Relaxed structures from a DFT study of Ti on Si's site in Si2ON2 (Cmc21)

They can include metastable forms and reference structures, such as a clean host or a free molecule. Learned potentials proposed many of the starting structures, and made any amorphous part.

A periodic cell (N32O16Si31Ti, charge -1, net moment 1 μB), relaxed in DD-RSH-CAM:
80
Lattice="8.8846 -5.5009 0 -8.8846 -5.5009 0 0 -5.5009 -9.712" pbc="T T T"
Ti 1.45 -15.565 -9.682
Si 2.958 -12.919 -9.709
Si -1.581 -10.205 -9.705
Si 1.586 -10.223 -9.706
Si 7.14 -10.134 -9.702
O -4.503 -12.584 -9.577
O 4.516 -12.509 -9.604
O -0.295 -15.074 -9.485
O 0 -9.958 -9.495
N 2.505 -8.991 -8.954
N -2.007 -11.698 -8.946
N 1.995 -11.706 -8.947
N 6.933 -11.675 -8.94
N -6.138 -8.852 -8.881
N -2.467 -8.932 -8.94
N 6.156 -8.946 -8.948
N 1.919 -6.313 -8.91
Si 1.587 -11.865 -7.289
Si -1.566 -11.847 -7.292
Si -5.92 -9.067 -7.251
Si -2.821 -9.074 -7.26
Si 2.83 -9.096 -7.272
Si 5.939 -9.069 -7.263
Si -1.564 -6.297 -7.278
Si 1.583 -6.345 -7.284
O 0.005 -12.152 -7.11
O 4.39 -9.35 -6.953
O -0.003 -6.535 -6.998
O -4.365 -9.359 -6.918
N -2.478 -13.081 -6.52
N 2.488 -13.093 -6.5
N 1.94 -10.358 -6.528
N -6.858 -10.342 -6.531
N -1.913 -10.336 -6.526
N 6.868 -10.318 -6.521
N -2.433 -7.572 -6.514
N 2.433 -7.609 -6.504
Si -1.551 -10.193 -4.854
Si 1.59 -10.212 -4.852
Si -6.017 -7.465 -4.853
Si 2.873 -7.458 -4.866
Si -2.86 -7.44 -4.858
Si 6.023 -7.435 -4.855
Si -1.576 -4.689 -4.867
Si 1.587 -4.713 -4.876
O 4.449 -7.168 -4.658
O 0.005 -4.451 -4.689
O 0.017 -9.927 -4.623
O -4.437 -7.199 -4.64
N -1.981 -11.678 -4.093
N 1.956 -11.733 -4.136
N -6.433 -8.958 -4.096
N 2.504 -8.95 -4.125
N -2.445 -8.933 -4.097
N 6.451 -8.924 -4.09
N -1.991 -6.175 -4.086
N 1.985 -6.204 -4.093
Si 2.885 -9.105 -2.455
Si -7.305 -6.336 -2.461
Si -2.896 -9.081 -2.446
Si 1.583 -6.363 -2.427
Si -1.58 -6.345 -2.425
Si 7.304 -6.321 -2.426
Si -2.838 -3.58 -2.429
Si 2.831 -3.595 -2.432
O -4.471 -9.332 -2.259
O -0.009 -12.072 -2.244
O 4.475 -9.318 -2.244
O -0.003 -6.617 -2.242
N 2.005 -10.364 -1.829
N -2.08 -10.363 -1.664
N -6.478 -7.626 -1.671
N -2.482 -7.596 -1.661
N 2.472 -7.612 -1.656
N 6.48 -7.611 -1.657
N 1.972 -4.868 -1.661
N -1.972 -4.85 -1.656
Si -2.948 -7.426 -0.007
Si 2.815 -1.959 -0.004
Si -2.826 -1.924 -0.007

A periodic cell (N32O16Si31Ti, charge -3, net moment 1 μB), relaxed in DD-RSH-CAM:
80
Lattice="8.8846 -5.5009 0 -8.8846 -5.5009 0 0 -5.5009 -9.712" pbc="T T T"
Si 2.878 -12.94 -9.693
Si 2.839 -7.439 -9.707
Ti 1.123 -15.629 -9.555
O -4.443 -12.691 -9.588
O 4.456 -12.618 -9.571
O -0.01 -9.932 -9.546
N -2.479 -14.441 -8.969
N -1.992 -11.68 -8.981
N 1.972 -11.671 -8.951
N 6.952 -11.674 -9.01
N 2.502 -8.977 -8.97
N -2.47 -8.915 -8.989
N 2.479 -14.339 -8.874
N 1.947 -6.324 -8.911
O 0.069 -5.147 -7.929
Si -1.276 -6.174 -7.381
Si -1.588 -11.807 -7.315
Si 1.587 -11.82 -7.286
Si -5.996 -9.075 -7.269
Si 6.016 -9.095 -7.313
Si -2.839 -8.984 -7.308
Si 2.853 -9.024 -7.286
Si 1.377 -6.254 -7.319
O -0.006 -12.069 -7.113
O -4.404 -9.29 -7.069
O 4.434 -9.323 -7.088
O 0.006 -7.004 -6.723
N -2.469 -13.071 -6.557
N -1.971 -10.301 -6.568
N -2.46 -7.491 -6.6
N 2.451 -13.072 -6.501
N -6.77 -10.366 -6.45
N 1.982 -10.321 -6.529
N 6.847 -10.335 -6.495
N 2.476 -7.55 -6.535
Si -2.858 -7.402 -4.958
Si -1.581 -10.17 -4.903
Si 1.581 -10.175 -4.864
Si -6.027 -7.428 -4.858
Si 2.857 -7.428 -4.903
Si 6.011 -7.441 -4.898
Si -1.581 -4.69 -4.883
Si 1.602 -4.698 -4.864
O -0.006 -9.933 -4.675
O -4.443 -7.172 -4.673
O 4.445 -7.178 -4.661
O 0.007 -4.452 -4.675
N -1.995 -11.674 -4.157
N -2.47 -8.904 -4.156
N 1.966 -11.683 -4.121
N -6.459 -8.909 -4.083
N 2.457 -8.909 -4.113
N 6.435 -8.919 -4.107
N -2.001 -6.17 -4.101
N 2.004 -6.176 -4.07
Si -2.897 -9.067 -2.495
Si -1.589 -6.324 -2.454
Si 7.266 -6.315 -2.481
Si -2.893 -3.565 -2.453
Si 2.812 -9.096 -2.431
Si -7.333 -6.285 -2.442
Si 1.587 -6.327 -2.426
Si 2.823 -3.54 -2.433
O -0.042 -12.098 -2.299
O -4.479 -9.271 -2.287
O 4.419 -9.326 -2.264
O -0.006 -6.56 -2.244
N -2.116 -10.364 -1.754
N 1.904 -10.312 -1.772
N -6.474 -7.575 -1.669
N -2.447 -7.597 -1.693
N 6.413 -7.588 -1.699
N -2.006 -4.832 -1.687
N 1.978 -4.828 -1.667
N 2.443 -7.583 -1.65
Si -1.454 -10.146 -0.108
Si -2.872 -7.466 -0.026
Si -1.596 -4.677 -0.026
Si 1.582 -4.687 -0.002
Si -2.846 -1.889 -0.021

A periodic cell (N32O16Si31Ti, charge -4, net moment 2 μB), relaxed in DD-RSH-CAM:
80
Lattice="8.8846 -5.5009 0 -8.8846 -5.5009 0 0 -5.5009 -9.712" pbc="T T T"
Ti 1.062 -15.556 -9.669
Si 2.917 -12.95 -9.693
Si 1.593 -10.2 -9.711
Si 2.804 -7.427 -9.707
O -4.471 -12.654 -9.599
O 4.487 -12.563 -9.622
O -0.004 -9.947 -9.535
N -2.552 -14.451 -8.968
N -2.001 -11.686 -8.975
N 1.99 -11.68 -8.957
N 6.957 -11.66 -8.992
N 2.521 -8.99 -8.979
N -2.467 -8.914 -8.978
N 2.596 -14.337 -8.878
N 1.874 -6.351 -8.939
O 0.044 -5.09 -7.81
Si 1.329 -6.215 -7.364
Si -1.248 -6.148 -7.384
Si -1.58 -11.822 -7.314
Si 1.597 -11.839 -7.296
Si -5.969 -9.086 -7.287
Si 5.991 -9.104 -7.309
Si -2.828 -8.987 -7.29
Si 2.841 -9.02 -7.288
O 0.001 -12.092 -7.117
O -4.38 -9.32 -7.019
O 4.416 -9.33 -7.048
O -0.001 -7.049 -6.754
N -2.472 -13.078 -6.552
N -1.943 -10.309 -6.565
N -2.465 -7.498 -6.581
N 2.474 -7.542 -6.554
N 2.469 -13.08 -6.502
N -6.754 -10.369 -6.458
N 1.965 -10.326 -6.542
N 6.813 -10.341 -6.476
Si -1.569 -10.167 -4.898
Si 1.59 -10.177 -4.872
Si -6.026 -7.44 -4.864
Si -2.86 -7.409 -4.949
Si 2.864 -7.424 -4.93
Si 6.021 -7.436 -4.892
Si -1.585 -4.696 -4.878
Si 1.608 -4.709 -4.88
O 0.004 -9.921 -4.662
O 4.454 -7.173 -4.659
O 0.008 -4.471 -4.687
O -4.444 -7.182 -4.645
N -1.978 -11.674 -4.154
N 1.957 -11.698 -4.147
N -6.463 -8.919 -4.089
N -2.468 -8.911 -4.146
N 2.484 -8.91 -4.139
N 6.458 -8.909 -4.098
N -2.007 -6.172 -4.088
N 2.008 -6.184 -4.076
Si -2.904 -9.077 -2.487
Si 2.847 -9.089 -2.455
Si -7.313 -6.284 -2.459
Si 7.283 -6.303 -2.472
Si -1.591 -6.335 -2.443
Si 1.59 -6.34 -2.431
Si -2.856 -3.555 -2.443
Si 2.814 -3.55 -2.437
O -0.024 -12.076 -2.311
O -4.488 -9.281 -2.294
O 4.455 -9.293 -2.28
O -0.006 -6.574 -2.253
N 1.974 -10.323 -1.834
N -2.14 -10.374 -1.748
N -6.477 -7.586 -1.683
N -2.465 -7.599 -1.685
N 2.457 -7.587 -1.658
N 6.461 -7.59 -1.685
N -1.992 -4.837 -1.676
N 1.969 -4.838 -1.671
Si -1.428 -10.118 -0.098
Si -2.905 -7.468 -0.015
Si -1.594 -4.681 -0.011
Si -2.82 -1.872 -0.008

A periodic cell (N32O16Si31Ti, charge +1, net moment 1 μB), relaxed in DD-RSH-CAM:
80
Lattice="8.8846 -5.5009 0 -8.8846 -5.5009 0 0 -5.5009 -9.712" pbc="T T T"
Si -1.571 -10.186 -9.711
O 4.484 -12.58 -9.566
O -4.491 -12.692 -9.52
O -0.003 -9.944 -9.497
O -0.219 -15.193 -9.398
N 2.449 -8.956 -8.956
N -2.574 -14.412 -8.932
N 2.611 -14.357 -8.893
N -6.935 -11.735 -8.926
N -1.997 -11.69 -8.939
N 1.988 -11.684 -8.945
N 6.897 -11.689 -8.935
N -2.47 -8.94 -8.939
Si -1.561 -11.823 -7.274
Si 1.586 -11.841 -7.283
Si -2.837 -9.073 -7.264
Si 2.829 -9.083 -7.292
Si -1.566 -6.32 -7.269
Si 1.587 -6.327 -7.263
Si -5.955 -9.06 -7.239
Si 5.979 -9.069 -7.169
O 0.005 -12.122 -7.102
O 4.422 -9.358 -7.122
O 0.004 -6.561 -7.055
O -4.395 -9.353 -6.996
N -2.46 -13.075 -6.504
N 2.484 -13.077 -6.503
N -6.877 -10.329 -6.523
N -1.939 -10.331 -6.516
N 1.967 -10.34 -6.523
N 6.901 -10.323 -6.508
N -2.445 -7.574 -6.511
N 2.469 -7.591 -6.519
Si 1.586 -10.191 -4.858
Si -2.861 -7.432 -4.853
Si 2.881 -7.438 -4.864
Si 1.594 -4.694 -4.86
Si -1.552 -10.176 -4.85
Si -6.006 -7.442 -4.85
Si 6.031 -7.423 -4.832
Si -1.553 -4.685 -4.843
O 4.457 -7.167 -4.654
O 0.018 -4.428 -4.66
O 0.016 -9.908 -4.629
O -4.432 -7.171 -4.635
N -1.965 -11.67 -4.088
N 1.965 -11.701 -4.118
N -6.412 -8.939 -4.094
N -2.453 -8.926 -4.087
N 2.497 -8.935 -4.117
N 6.446 -8.924 -4.09
N -1.975 -6.174 -4.09
N 1.991 -6.189 -4.093
Si 2.904 -9.068 -2.464
Si -7.309 -6.34 -2.465
Si -2.892 -9.07 -2.444
Si -1.562 -6.33 -2.437
Si 1.58 -6.343 -2.434
Si 7.307 -6.333 -2.432
Si -2.84 -3.582 -2.43
Si 2.849 -3.587 -2.434
O -0.003 -12.036 -2.197
O -4.457 -9.324 -2.21
O 4.472 -9.326 -2.226
O 0.003 -6.614 -2.229
N 2.013 -10.343 -1.768
N -2.051 -10.353 -1.662
N -6.458 -7.601 -1.672
N -2.474 -7.579 -1.664
N 2.462 -7.602 -1.656
N 6.467 -7.605 -1.656
N -1.978 -4.85 -1.654
N 1.976 -4.85 -1.667
Si -2.933 -7.333 -0.05
Si 2.918 -7.393 -0.006
Si 1.57 -4.71 -0.007
Si 7.224 -4.738 -0.027
Ti -7.364 -4.595 -0.005
Si -2.853 -1.954 -0.007
Si 2.809 -1.967 -0.012

A periodic cell (N32O16Si31Ti, charge -2, net moment 2 μB), relaxed in DD-RSH-CAM:
80
Lattice="8.8846 -5.5009 0 -8.8846 -5.5009 0 0 -5.5009 -9.712" pbc="T T T"
Si -2.907 -12.97 -9.707
Si 2.947 -12.948 -9.692
Si -1.577 -10.211 -9.702
Si 1.598 -10.222 -9.698
Si -2.809 -7.402 -9.71
Si 2.819 -7.432 -9.694
O 4.511 -12.564 -9.594
O -4.472 -12.661 -9.537
O 0.008 -9.973 -9.505
N -2.002 -11.701 -8.943
N 2.015 -11.702 -8.938
N 6.941 -11.655 -8.938
N 2.496 -8.983 -8.945
N 6.269 -8.977 -8.937
N -6.207 -8.875 -8.879
N -2.446 -8.929 -8.94
N 1.932 -6.276 -8.919
Si -1.558 -11.857 -7.294
Si 1.604 -11.872 -7.284
Si -5.933 -9.092 -7.27
Si -2.816 -9.078 -7.268
Si 2.846 -9.094 -7.274
Si 5.975 -9.096 -7.281
Si -1.543 -6.304 -7.295
Si 1.595 -6.334 -7.311
O 0.017 -12.142 -7.105
O 4.414 -9.352 -6.986
O 0.015 -6.549 -6.98
O -4.364 -9.36 -6.949
N -2.457 -13.101 -6.519
N 2.49 -13.111 -6.496
N -6.843 -10.354 -6.507
N 1.969 -10.367 -6.52
N -1.917 -10.348 -6.527
N 6.886 -10.334 -6.506
N -2.415 -7.583 -6.515
N 2.442 -7.611 -6.504
Si -1.545 -10.21 -4.855
Si -6.006 -7.479 -4.851
Si -2.844 -7.456 -4.86
Si 2.879 -7.468 -4.867
Si 6.036 -7.453 -4.859
Si -1.563 -4.706 -4.857
Si 1.604 -4.726 -4.862
Si 1.608 -10.227 -4.846
O -4.422 -7.219 -4.65
O 4.46 -7.191 -4.664
O 0.019 -4.466 -4.671
O 0.027 -9.953 -4.638
N -1.977 -11.694 -4.098
N 1.984 -11.741 -4.127
N -6.419 -8.967 -4.081
N 2.505 -8.955 -4.118
N -2.43 -8.946 -4.098
N 6.463 -8.937 -4.083
N -1.986 -6.189 -4.08
N 2.005 -6.213 -4.077
Si -2.866 -9.108 -2.435
Si 2.88 -9.122 -2.443
Si -1.58 -6.357 -2.416
Si 1.592 -6.37 -2.414
Si -7.287 -6.345 -2.443
Si 7.324 -6.334 -2.428
Si -2.834 -3.582 -2.42
Si 2.858 -3.602 -2.416
O 0.009 -12.136 -2.3
O -4.447 -9.365 -2.262
O 4.477 -9.319 -2.251
O 0.002 -6.593 -2.255
N 2.012 -10.378 -1.816
N -2.033 -10.382 -1.674
N -6.443 -7.63 -1.66
N -2.498 -7.6 -1.671
N 6.486 -7.614 -1.654
N -1.975 -4.858 -1.652
N 1.991 -4.874 -1.651
N 2.472 -7.624 -1.647
O -0.318 -8.956 -0.252
Si -1.486 -10.069 -0.027
Ti 1.208 -9.956 -0.022

A periodic cell (N32O16Si31Ti, charge -2), relaxed in DD-RSH-CAM:
80
Lattice="8.8846 -5.5009 0 -8.8846 -5.5009 0 0 -5.5009 -9.712" pbc="T T T"
Si -1.295 -15.568 -9.7
Si -2.857 -12.983 -9.691
Si 2.882 -12.954 -9.698
Si -1.581 -10.204 -9.696
Si 1.592 -10.201 -9.709
Si -2.843 -7.412 -9.688
Si 2.849 -7.419 -9.695
O 4.456 -12.668 -9.568
O -4.436 -12.709 -9.506
O 0.005 -9.948 -9.523
N 2.485 -8.96 -8.953
N -2.456 -14.457 -8.918
N 2.491 -14.362 -8.868
N -6.943 -11.74 -8.945
N -1.987 -11.693 -8.93
N 2 -11.679 -8.943
N 6.87 -11.672 -8.916
N -2.457 -8.943 -8.929
Si -1.562 -11.854 -7.279
Si 1.603 -11.854 -7.286
Si -5.993 -9.091 -7.273
Si -2.844 -9.088 -7.265
Si 2.869 -9.082 -7.29
Si 6.026 -9.104 -7.286
Si -1.568 -6.328 -7.302
Si 1.568 -6.338 -7.328
O 0.019 -12.107 -7.085
O 4.444 -9.334 -7.052
O -4.414 -9.357 -7.024
O -0.001 -6.596 -7.008
N -2.433 -13.112 -6.5
N 2.481 -13.101 -6.496
N -6.883 -10.357 -6.51
N -1.961 -10.359 -6.504
N 1.996 -10.355 -6.525
N 6.888 -10.356 -6.488
N -2.429 -7.606 -6.495
N 2.453 -7.599 -6.52
Si 1.606 -10.222 -4.858
Si -6.001 -7.479 -4.853
Si 2.88 -7.46 -4.877
Si 1.591 -4.724 -4.859
Si -1.555 -10.217 -4.839
Si -2.841 -7.471 -4.841
Si 6.041 -7.459 -4.845
Si -1.572 -4.716 -4.844
O 0.025 -9.964 -4.658
O 4.461 -7.194 -4.668
O -4.422 -7.228 -4.64
O 0.011 -4.464 -4.649
N -1.972 -11.704 -4.073
N 1.988 -11.735 -4.129
N -6.412 -8.968 -4.083
N -2.423 -8.954 -4.07
N 2.495 -8.95 -4.122
N 6.449 -8.947 -4.069
N -1.991 -6.197 -4.068
N 2.005 -6.209 -4.084
Si -7.288 -6.365 -2.458
Si -2.826 -9.123 -2.396
Si 2.863 -9.112 -2.447
Si -1.584 -6.352 -2.407
Si 1.588 -6.354 -2.422
Si 7.325 -6.339 -2.396
Si -2.854 -3.585 -2.406
Si 2.892 -3.602 -2.419
O 0.017 -12.161 -2.263
O 0.002 -6.55 -2.262
O -4.418 -9.38 -2.247
O 4.452 -9.335 -2.243
N 1.969 -10.373 -1.814
N -6.4 -7.615 -1.669
N -2.485 -7.598 -1.658
N 2.462 -7.615 -1.662
N 2.003 -4.862 -1.657
N -1.968 -10.379 -1.638
N 6.457 -7.614 -1.64
N -1.995 -4.859 -1.641
O -0.19 -8.847 -0.474
Ti 1.162 -9.959 -0.089
